Relaxed structures: NbW2MoSe8

One point defect at a time was put into NbW2MoSe8: Mo interstitial; O interstitial. The perfect cell has 24 atoms. Its lattice was held, and the atoms relaxed.

NbW2MoSe8 (Pmm2), relaxed in PBE+D3(BJ) (VASP):
{"group": "Pmm2", "cell": {"a": 3.318, "b": 12.642, "c": 5.748}, "sites": [["Mo", "1c", 0.5, 0, 0.8321], ["Nb", "1d", 0.5, 0.5, 0.1748], ["Se", "2g", 0, 0.1318, 0.6667], ["Se", "2g", 0, 0.3637, 0.3364], ["Se", "2h", 0.5, 0.1316, 0.1662], ["Se", "2h", 0.5, 0.3687, 0.8305], ["W", "1a", 0, 0, 0.3343], ["W", "1b", 0, 0.5, 0.6592]]}

A neutral Mo interstitial in NbW2MoSe8 (Pmm2), 24-atom cell, relaxed in PBE+D3(BJ) (VASP):
25
Lattice="-6.6359 0 0 3.318 0 5.7479 0 12.6424 0" pbc="T T T"
Se -3.318 1.596 0.92
Se 0 1.568 0.891
Se -3.318 10.843 0.914
Se 0 10.88 0.92
Se -4.947 4.652 1.861
Se -1.689 4.652 1.861
Se -4.975 7.958 1.905
Se -1.661 7.958 1.905
Mo 0 3.115 2.841
W -3.318 12.537 2.79
W 0 12.533 2.829
W -3.318 6.285 2.898
W 0 6.289 2.855
Se -1.688 1.555 3.808
Se 1.688 1.555 3.808
Se -1.657 10.884 3.793
Se 1.657 10.884 3.793
Se -3.318 4.539 4.735
Se -3.318 8.045 4.722
Se 0 8.002 4.726
Se 0 4.628 4.794
Nb -1.701 6.306 5.675
Nb 1.701 6.306 5.675
Mo -1.627 12.545 5.733
Mo 1.627 12.545 5.733

A neutral O interstitial in NbW2MoSe8 (Pmm2), 24-atom cell, relaxed in PBE+D3(BJ) (VASP):
25
Lattice="-6.6359 0 0 3.318 0 5.7479 0 12.6424 0" pbc="T T T"
Se -1.554 8.071 0.915
Mo -4.9 12.641 0.917
Mo -1.571 12.637 0.909
Se -1.686 4.629 0.991
Se -4.882 8.09 0.955
Se -4.806 4.508 1.392
Se -3.223 1.635 1.854
Se 0.075 1.667 1.871
W -3.21 6.452 1.856
Se -3.233 10.971 1.86
Se 0.081 10.979 1.869
W 0.046 6.315 1.971
Se -3.551 4.465 3.494
Se -3.276 8.144 3.704
Se 0.118 8.16 3.743
W 0.074 0.004 3.78
W -3.241 12.639 3.775
Se -0.09 4.622 3.865
Nb -1.543 6.502 4.643
Se -1.592 1.666 4.749
Se 1.735 1.663 4.742
Nb 1.653 6.315 4.71
Se -1.582 10.978 4.745
Se 1.737 10.979 4.739
O -3.053 5.941 5.666
